Computed properties of Ag3Cu3Sn2 (Amm2)

The starting structure is that of Ag3Sn (Pmmn), with 1/2 of the Ag replaced by Cu in one ordered arrangement.

Structure relaxed by PBE in the program VASP. Relaxed separately: the machine-learned potential SevenNet-0.

Computing times, on virtual CPUs of a shared server
Method | k-points | One run
PBE (VASP) | 7×4×4 | 3.7 min on 12 CPUs
SevenNet-0 | n/a | under 1 s on 1 CPU
One run is the wall time to compute the 16-atom cell from scratch, at fixed geometry with those k-points, plus any analysis of its bands, orbitals and charges, which differs between methods.

The density of states is a broadened average over interpolated bands, and can be 20% or more from the value at the Fermi level itself. The k-mesh alone can make changes of about 3% in the density of states, so its trend here is hardly resolved.

The crystal is orthorhombic (Amm2). Its primitive cell in POSCAR format:
Ag3Cu3Sn2
1.0
0 4.5022 0
5.9014 0 -5.1779
-5.9014 0 -5.1779
Cu Ag Sn
6 6 4
Direct
0.5 0.6327 0.6327
0 0.4568 0.6859
0.5 0.5387 0.3037
0.5 0.1802 0.1802
0.5 0.3037 0.5387
0 0.6859 0.4568
0 0.5938 0.1037
0.5 0.804 0.0469
0 0.2155 0.9693
0 0.1037 0.5938
0 0.9693 0.2155
0.5 0.0469 0.804
0 0.8064 0.8064
0.5 0.428 0.8954
0 0.3391 0.3391
0.5 0.8954 0.428

Method | Formation energy (eV/atom) | Volume per atom (Å³) | Bulk modulus (GPa) | Density of states within 0.4 eV of E_F (states/eV per atom)
PBE | 0.036 | 17.20 | n/a | 0.27
SevenNet-0 | 0.027 | 16.99 | 91 | n/a

It has no band gap in PBE.

At 0 K, SevenNet-0 finds no imaginary vibration in a supercell of 32 atoms. In PBE it is unstable against its elements.